Relaxed structures: Hf2TaC3

Films of Hf2TaC3 with (001) faces were cut to different thicknesses. Each has the bulk's composition, and bare surfaces. The in-plane lattice was held at the bulk's, and all atoms relaxed.

The (001) surface of Hf2TaC3 (I4/mmm), 6.9 Å film, relaxed in PBE (Quantum ESPRESSO):
6
Lattice="3.246 0 0 0 3.246 0 0 0 17.5637" pbc="T T F"
C 1.623 1.623 6.509
Hf 0 0 6.59
C 0 0 8.782
Ta 1.623 1.623 8.782
Hf 0 0 10.973
C 1.623 1.623 11.054

The (001) surface of Hf2TaC3 (I4/mmm), 13.7 Å film, relaxed in PBE (Quantum ESPRESSO):
12
Lattice="3.246 0 0 0 3.246 0 0 0 24.4293" pbc="T T F"
C 1.623 1.623 6.541
Hf 0 0 6.591
C 0 0 8.77
Ta 1.623 1.623 8.828
C 1.623 1.623 11.017
Hf 0 0 11.074
C 0 0 13.412
Hf 1.623 1.623 13.355
Ta 0 0 15.601
C 1.623 1.623 15.66
Hf 1.623 1.623 17.838
C 0 0 17.889

The (001) surface of Hf2TaC3 (I4/mmm), 20.6 Å film, relaxed in PBE (Quantum ESPRESSO):
18
Lattice="3.246 0 0 0 3.246 0 0 0 31.2948" pbc="T T F"
C 1.623 1.623 6.525
Hf 0 0 6.587
C 0 0 8.767
Ta 1.623 1.623 8.813
C 1.623 1.623 11.025
Hf 0 0 11.062
C 0 0 13.416
Hf 1.623 1.623 13.358
Ta 0 0 15.647
C 1.623 1.623 15.647
C 0 0 17.878
Hf 1.623 1.623 17.937
Hf 0 0 20.233
C 1.623 1.623 20.27
C 0 0 22.527
Ta 1.623 1.623 22.482
Hf 0 0 24.708
C 1.623 1.623 24.77
